Relaxed structures: NbP

In NbP, one Nb atom in 18 was replaced by Hf or W. All runs used one cell of 36 atoms, in which the atoms and the lattice relaxed.

Hf substituting for Nb in NbP (I41md), 1 in 18, relaxed in LDA (GPAW):
{"group": "Imm2", "cell": {"a": 9.893, "b": 9.925, "c": 11.28}, "sites": [["Hf", "2a", 0, 0, 0.9982], ["Nb", "2b", 0, 0.5, 0.7495], ["Nb", "4c", 0.1671, 0, 0.2501], ["Nb", "4c", 0.1672, 0.5, 0.4987], ["Nb", "4d", 0, 0.168, 0.7487], ["Nb", "4d", 0, 0.3345, 0.9994], ["Nb", "8e", 0.1658, 0.1661, 0.4994], ["Nb", "8e", 0.1664, 0.3334, 0.2494], ["P", "2a", 0, 0, 0.4167], ["P", "2b", 0, 0.5, 0.1672], ["P", "4c", 0.1658, 0, 0.6676], ["P", "4c", 0.1673, 0.5, 0.917], ["P", "4d", 0, 0.1689, 0.1679], ["P", "4d", 0, 0.3333, 0.4171], ["P", "8e", 0.1672, 0.3341, 0.6663], ["P", "8e", 0.1688, 0.17, 0.9158]]}

W substituting for Nb in NbP (I41md), 1 in 18, relaxed in LDA (GPAW):
{"group": "Imm2", "cell": {"a": 9.869, "b": 9.877, "c": 11.222}, "sites": [["Nb", "2a", 0, 0, 0.5837], ["Nb", "4c", 0.1654, 0.5, 0.0833], ["Nb", "4c", 0.1674, 0, 0.3346], ["Nb", "4d", 0, 0.1664, 0.8336], ["Nb", "4d", 0, 0.3336, 0.5846], ["Nb", "8e", 0.1666, 0.1669, 0.0843], ["Nb", "8e", 0.1674, 0.3328, 0.3342], ["P", "2a", 0, 0, 0.1671], ["P", "2b", 0, 0.5, 0.4163], ["P", "4c", 0.1651, 0.5, 0.6676], ["P", "4c", 0.1663, 0, 0.9169], ["P", "4d", 0, 0.1665, 0.4167], ["P", "4d", 0, 0.3326, 0.1675], ["P", "8e", 0.1643, 0.3349, 0.9159], ["P", "8e", 0.1672, 0.1661, 0.666], ["W", "2b", 0, 0.5, 0.8339]]}
